Relaxed structures: CrO2

Films of CrO2 with (100) faces were cut to different thicknesses. Each has the bulk's composition, and bare surfaces. The in-plane lattice was held at the bulk's, and all atoms relaxed.

The (100) surface of CrO2 (P42/mnm), 4.4 Å film, spin-polarized, relaxed in PBE (VASP):
6
Lattice="4.4475 0 0 0 2.9247 0 0 0 16.9717" pbc="T T F"
O 1.432 1.462 6.525
Cr 2.003 0 7.425
O 3.236 1.462 8.056
O 1.012 0 8.915
Cr 4.227 1.462 9.547
O 3.656 0 10.447

The (100) surface of CrO2 (P42/mnm), 6.7 Å film, spin-polarized, relaxed in PBE (VASP):
9
Lattice="4.4475 0 0 0 2.9247 0 0 0 19.1954" pbc="T T F"
O 1.586 1.462 6.481
Cr 2.132 0 7.414
O 3.277 1.462 8.09
O 0.978 0 8.79
Cr 0 1.462 9.598
O 3.47 0 10.406
O 1.17 1.462 11.106
Cr 2.315 0 11.782
O 2.862 1.462 12.714

The (100) surface of CrO2 (P42/mnm), 8.9 Å film, spin-polarized, relaxed in PBE (VASP):
12
Lattice="4.4475 0 0 0 2.9247 0 0 0 21.4192" pbc="T T F"
O 1.556 1.462 6.456
Cr 2.073 0 7.405
O 3.194 1.462 8.116
O 0.889 0 8.73
Cr 4.37 1.462 9.594
O 3.485 0 10.414
O 1.261 1.462 11.005
Cr 2.147 0 11.826
O 3.113 1.462 12.689
O 0.97 0 13.303
Cr 4.296 1.462 14.014
O 3.78 0 14.964

The (100) surface of CrO2 (P42/mnm), 11.1 Å film, spin-polarized, relaxed in PBE (VASP):
15
Lattice="4.4475 0 0 0 2.9247 0 0 0 23.643" pbc="T T F"
O 1.625 1.462 6.448
Cr 2.135 0 7.404
O 3.249 1.462 8.118
O 0.942 0 8.714
Cr 4.441 1.462 9.6
O 3.548 0 10.415
O 1.326 1.462 10.971
Cr 2.224 0 11.822
O 3.121 1.462 12.672
O 0.899 0 13.228
Cr 0.006 1.462 14.043
O 3.505 0 14.929
O 1.199 1.462 15.525
Cr 2.313 0 16.239
O 2.822 1.462 17.195
